Relaxed structures: AgTe

In AgTe, every Te atom was replaced by S or Se. Each began in the structure of AgTe, and the atoms and the lattice relaxed within its symmetry.

AgS (Pnma), relaxed in PBE (VASP):
{"group": "Pnma", "cell": {"a": 20.51, "b": 7.57, "c": 4.518}, "sites": [["Ag", "4c", 0.0385, 0.75, 0.1985], ["Ag", "4c", 0.2005, 0.25, 0.8281], ["Ag", "8d", 0.0863, 0.0462, 0.5857], ["S", "4c", 0.0145, 0.25, 0.309], ["S", "4c", 0.2132, 0.75, 0.927], ["S", "8d", 0.1515, 0.5343, 0.0285]]}

AgSe (Pnma), relaxed in PBE (VASP):
{"group": "Pnma", "cell": {"a": 19.923, "b": 8.174, "c": 4.582}, "sites": [["Ag", "4c", 0.0435, 0.75, 0.1886], ["Ag", "4c", 0.1801, 0.25, 0.8347], ["Ag", "8d", 0.0713, 0.0066, 0.6714], ["Se", "4c", 0.0306, 0.25, 0.3279], ["Se", "4c", 0.2267, 0.75, 0.9293], ["Se", "8d", 0.1543, 0.5301, 0.1167]]}

AgSe (Pnma), held on the lattice of AgTe, relaxed in PBE (VASP):
{"group": "Pnma", "cell": {"a": 20.101, "b": 8.996, "c": 4.84}, "sites": [["Ag", "4c", 0.0544, 0.75, 0.3308], ["Ag", "4c", 0.2018, 0.25, 0.0584], ["Ag", "8d", 0.1016, 0.0774, 0.7386], ["Se", "4c", 0.0508, 0.25, 0.3773], ["Se", "4c", 0.2282, 0.75, 0.065], ["Se", "8d", 0.1504, 0.5436, 0.1764]]}
